Relaxed structures: MoSeTe

One point defect at a time was put into MoSeTe: Mo vacancy (next to 6 Se); Mo vacancy (next to 6 Te); Se-on-Te antisite. The perfect cell has 24 atoms. Its lattice was held, and the atoms relaxed.

A neutral Mo vacancy (next to 6 Se) in MoSeTe (P-6m2), 24-atom cell, spin-polarized, relaxed in LDA (CP2K) (doubtful):
{"group": "P-6m2", "cell": {"a": 6.774, "c": 13.34}, "sites": [["Mo", "1b", 0, 0, 0.5], ["Mo", "3j", 0.3377, 0.1688, 0], ["Mo", "3k", 0.0001, 0.5, 0.5], ["Se", "2g", 0, 0, 0.1198], ["Se", "6n", 0.5016, 0.0031, 0.1191], ["Te", "2h", "1/3", "2/3", 0.3614], ["Te", "6n", 0.3332, 0.1666, 0.361]]}

A neutral Mo vacancy (next to 6 Te) in MoSeTe (P-6m2), 24-atom cell, relaxed in LDA (CP2K):
{"group": "P-6m2", "cell": {"a": 6.774, "c": 13.34}, "sites": [["Mo", "1c", "1/3", "2/3", 0], ["Mo", "3j", 0.3332, 0.1666, 0], ["Mo", "3k", 0.0172, 0.5086, 0.5], ["Se", "2g", 0, 0, 0.1212], ["Se", "6n", 0.5002, 0.0005, 0.1213], ["Te", "2h", "1/3", "2/3", 0.3558], ["Te", "6n", 0.3208, 0.1604, 0.3667]]}

A neutral Se-on-Te antisite in MoSeTe (P-6m2), 24-atom cell, relaxed in LDA (CP2K):
{"group": "P3m1", "cell": {"a": 6.774, "c": 13.34}, "sites": [["Mo", "1a", 0, 0, 0.4981], ["Mo", "1b", "1/3", "2/3", 0.9999], ["Mo", "3d", 0.0059, 0.503, 0.4979], ["Mo", "3d", 0.3335, 0.1667, 0.0005], ["Se", "1a", 0, 0, 0.1216], ["Se", "1a", 0, 0, 0.8792], ["Se", "1b", "1/3", "2/3", 0.3772], ["Se", "3d", 0.001, 0.5005, 0.1217], ["Se", "3d", 0.5003, 0.0005, 0.879], ["Te", "1b", "1/3", "2/3", 0.6399], ["Te", "3d", 0.3337, 0.1669, 0.3601], ["Te", "3d", 0.3342, 0.1671, 0.6356]]}
